Relaxed structures: InS

The crystal structure of InS was changed from Pnnm to rocksalt, Pnma or zinc blende. The composition was held, and the atoms and the lattice relaxed within each structure's symmetry.

InS (Pnnm), relaxed in PBEsol (SIESTA) (doubtful: it relaxed to a cell whose proportions differ from the given one's by over 8%):
{"group": "Pnnm", "cell": {"a": 4.272, "b": 10.844, "c": 3.986}, "sites": [["In", "4g", 0.1106, 0.1208, 0], ["S", "4g", 0.0015, 0.3515, 0]]}

InS (Fm-3m), unstable to distortion according to a learned potential, relaxed in PBEsol (SIESTA):
{"group": "Fm-3m", "cell": {"a": 5.625}, "sites": [["In", "4a", 0, 0, 0], ["S", "4b", 0, 0, 0.5]]}

InS (Pnma), unstable to distortion according to a learned potential, relaxed in PBE (VASP):
{"group": "Pnma", "cell": {"a": 9.354, "b": 3.864, "c": 5.36}, "sites": [["In", "4c", 0.072, 0.25, 0.2019], ["S", "4c", 0.1623, 0.75, 0.4847]]}

InS (Pnma), unstable to distortion according to a learned potential, relaxed in PBEsol (SIESTA):
{"group": "Pnma", "cell": {"a": 9.238, "b": 3.813, "c": 5.285}, "sites": [["In", "4c", 0.0694, 0.25, 0.197], ["S", "4c", 0.1635, 0.75, 0.4865]]}

InS (F-43m), unstable to distortion according to a learned potential, relaxed in r2SCAN (VASP):
{"group": "F-43m", "cell": {"a": 6.249}, "sites": [["In", "4a", 0, 0, 0], ["S", "4d", 0.25, 0.25, 0.75]]}

InS (F-43m), unstable to distortion according to a learned potential, relaxed in PBE (VASP):
{"group": "F-43m", "cell": {"a": 6.314}, "sites": [["In", "4a", 0, 0, 0], ["S", "4d", 0.25, 0.25, 0.75]]}

InS (F-43m), unstable to distortion according to a learned potential, relaxed in PBEsol (SIESTA):
{"group": "F-43m", "cell": {"a": 6.261}, "sites": [["In", "4a", 0, 0, 0], ["S", "4d", 0.25, 0.25, 0.75]]}
